Relaxed structures: WMoN2

In WMoN2, one N atom in 16 (site 3 of 4) was replaced by O or S. All runs used one cell of 32 atoms, in which the atoms and the lattice relaxed.

O substituting for N (site 3 of 4) in WMoN2 (P3m1), 1 in 16, relaxed in PBEsol:
{"group": "P3m1", "cell": {"a": 5.669, "c": 11.403}, "sites": [["Mo", "1b", "1/3", "2/3", 0.4943], ["Mo", "1b", "1/3", "2/3", 0.9928], ["Mo", "3d", 0.3502, 0.1751, 0.4971], ["Mo", "3d", 0.3599, 0.1799, 0.9933], ["N", "1a", 0, 0, 0.612], ["N", "1c", "2/3", "1/3", 0.3608], ["N", "1c", "2/3", "1/3", 0.862], ["N", "3d", 0.1671, 0.3343, 0.873], ["N", "3d", 0.1673, 0.3346, 0.3743], ["N", "3d", 0.5006, 0.0012, 0.6251], ["N", "3d", 0.5012, 0.0025, 0.1237], ["O", "1a", 0, 0, 0.1028], ["W", "1b", "1/3", "2/3", 0.2429], ["W", "1b", "1/3", "2/3", 0.7436], ["W", "3d", 0.3158, 0.1579, 0.7452], ["W", "3d", 0.3255, 0.1627, 0.2492]]}

S substituting for N (site 3 of 4) in WMoN2 (P3m1), 1 in 16, relaxed in PBEsol:
{"group": "P3m1", "cell": {"a": 5.725, "c": 11.46}, "sites": [["Mo", "1b", "1/3", "2/3", 0.4967], ["Mo", "1b", "1/3", "2/3", 0.9954], ["Mo", "3d", 0.3176, 0.1588, 0.4973], ["Mo", "3d", 0.363, 0.1815, 0.9881], ["N", "1a", 0, 0, 0.6214], ["N", "1c", "2/3", "1/3", 0.3852], ["N", "1c", "2/3", "1/3", 0.8559], ["N", "3d", 0.1678, 0.3357, 0.3695], ["N", "3d", 0.1687, 0.3375, 0.8693], ["N", "3d", 0.5005, 0.0011, 0.6213], ["N", "3d", 0.5019, 0.0037, 0.1214], ["S", "1a", 0, 0, 0.1192], ["W", "1b", "1/3", "2/3", 0.2461], ["W", "1b", "1/3", "2/3", 0.7443], ["W", "3d", 0.3222, 0.1611, 0.7434], ["W", "3d", 0.3613, 0.1806, 0.2529]]}
